Relaxed structures: ZrNiSi3

Hydrostatic pressure was applied to ZrNiSi3. The atoms and the lattice relaxed at each pressure.

ZrNiSi3 (Cmmm), relaxed in HISS+SOC:
{"group": "Cmmm", "cell": {"a": 3.862, "b": 20.088, "c": 3.773}, "sites": [["Ni", "4j", 0, 0.3874, 0.5], ["Si", "4i", 0, 0.4423, 0], ["Si", "4j", 0, 0.058, 0.5], ["Si", "4j", 0, 0.2803, 0.5], ["Zr", "4i", 0, 0.1728, 0]]}

ZrNiSi3 (Cmmm), at 3 GPa, relaxed in r2SCAN:
{"group": "Cmmm", "cell": {"a": 3.863, "b": 20.148, "c": 3.77}, "sites": [["Ni", "4j", 0, 0.3871, 0.5], ["Si", "4i", 0, 0.4424, 0], ["Si", "4j", 0, 0.058, 0.5], ["Si", "4j", 0, 0.2801, 0.5], ["Zr", "4i", 0, 0.173, 0]]}

ZrNiSi3 (Cmmm), at 3 GPa, relaxed in PBEsol:
{"group": "Cmmm", "cell": {"a": 3.847, "b": 20.128, "c": 3.742}, "sites": [["Ni", "4j", 0, 0.3868, 0.5], ["Si", "4i", 0, 0.4425, 0], ["Si", "4j", 0, 0.058, 0.5], ["Si", "4j", 0, 0.2801, 0.5], ["Zr", "4i", 0, 0.173, 0]]}

ZrNiSi3 (Cmmm), at 3 GPa, relaxed in HISS+SOC:
{"group": "Cmmm", "cell": {"a": 3.837, "b": 20.015, "c": 3.746}, "sites": [["Ni", "4j", 0, 0.3872, 0.5], ["Si", "4i", 0, 0.4424, 0], ["Si", "4j", 0, 0.0579, 0.5], ["Si", "4j", 0, 0.2803, 0.5], ["Zr", "4i", 0, 0.1728, 0]]}

ZrNiSi3 (Cmmm), at 3 GPa, relaxed in HSE06:
{"group": "Cmmm", "cell": {"a": 3.853, "b": 20.093, "c": 3.757}, "sites": [["Ni", "4j", 0, 0.3872, 0.5], ["Si", "4i", 0, 0.4424, 0], ["Si", "4j", 0, 0.058, 0.5], ["Si", "4j", 0, 0.2803, 0.5], ["Zr", "4i", 0, 0.173, 0]]}

ZrNiSi3 (Cmmm), at 6 GPa, relaxed in r2SCAN:
{"group": "Cmmm", "cell": {"a": 3.839, "b": 20.076, "c": 3.742}, "sites": [["Ni", "4j", 0, 0.3869, 0.5], ["Si", "4i", 0, 0.4425, 0], ["Si", "4j", 0, 0.0579, 0.5], ["Si", "4j", 0, 0.2801, 0.5], ["Zr", "4i", 0, 0.1729, 0]]}

ZrNiSi3 (Cmmm), at 6 GPa, relaxed in PBEsol:
{"group": "Cmmm", "cell": {"a": 3.822, "b": 20.056, "c": 3.715}, "sites": [["Ni", "4j", 0, 0.3866, 0.5], ["Si", "4i", 0, 0.4427, 0], ["Si", "4j", 0, 0.0579, 0.5], ["Si", "4j", 0, 0.2801, 0.5], ["Zr", "4i", 0, 0.173, 0]]}

ZrNiSi3 (Cmmm), at 6 GPa, relaxed in HISS+SOC:
{"group": "Cmmm", "cell": {"a": 3.815, "b": 19.947, "c": 3.721}, "sites": [["Ni", "4j", 0, 0.3871, 0.5], ["Si", "4i", 0, 0.4425, 0], ["Si", "4j", 0, 0.0578, 0.5], ["Si", "4j", 0, 0.2803, 0.5], ["Zr", "4i", 0, 0.1728, 0]]}

ZrNiSi3 (Cmmm), at 6 GPa, relaxed in HSE06:
{"group": "Cmmm", "cell": {"a": 3.829, "b": 20.021, "c": 3.731}, "sites": [["Ni", "4j", 0, 0.387, 0.5], ["Si", "4i", 0, 0.4425, 0], ["Si", "4j", 0, 0.0579, 0.5], ["Si", "4j", 0, 0.2802, 0.5], ["Zr", "4i", 0, 0.173, 0]]}

ZrNiSi3 (Cmmm), at 12 GPa, relaxed in r2SCAN:
{"group": "Cmmm", "cell": {"a": 3.795, "b": 19.949, "c": 3.691}, "sites": [["Ni", "4j", 0, 0.3866, 0.5], ["Si", "4i", 0, 0.4428, 0], ["Si", "4j", 0, 0.0577, 0.5], ["Si", "4j", 0, 0.2801, 0.5], ["Zr", "4i", 0, 0.1729, 0]]}

ZrNiSi3 (Cmmm), at 12 GPa, relaxed in PBEsol:
{"group": "Cmmm", "cell": {"a": 3.779, "b": 19.927, "c": 3.666}, "sites": [["Ni", "4j", 0, 0.3863, 0.5], ["Si", "4i", 0, 0.4429, 0], ["Si", "4j", 0, 0.0577, 0.5], ["Si", "4j", 0, 0.28, 0.5], ["Zr", "4i", 0, 0.1729, 0]]}

ZrNiSi3 (Cmmm), at 12 GPa, relaxed in HISS+SOC:
{"group": "Cmmm", "cell": {"a": 3.774, "b": 19.823, "c": 3.675}, "sites": [["Ni", "4j", 0, 0.3868, 0.5], ["Si", "4i", 0, 0.4427, 0], ["Si", "4j", 0, 0.0577, 0.5], ["Si", "4j", 0, 0.2802, 0.5], ["Zr", "4i", 0, 0.1728, 0]]}

ZrNiSi3 (Cmmm), at 12 GPa, relaxed in HSE06:
{"group": "Cmmm", "cell": {"a": 3.787, "b": 19.892, "c": 3.682}, "sites": [["Ni", "4j", 0, 0.3867, 0.5], ["Si", "4i", 0, 0.4428, 0], ["Si", "4j", 0, 0.0577, 0.5], ["Si", "4j", 0, 0.2802, 0.5], ["Zr", "4i", 0, 0.1729, 0]]}
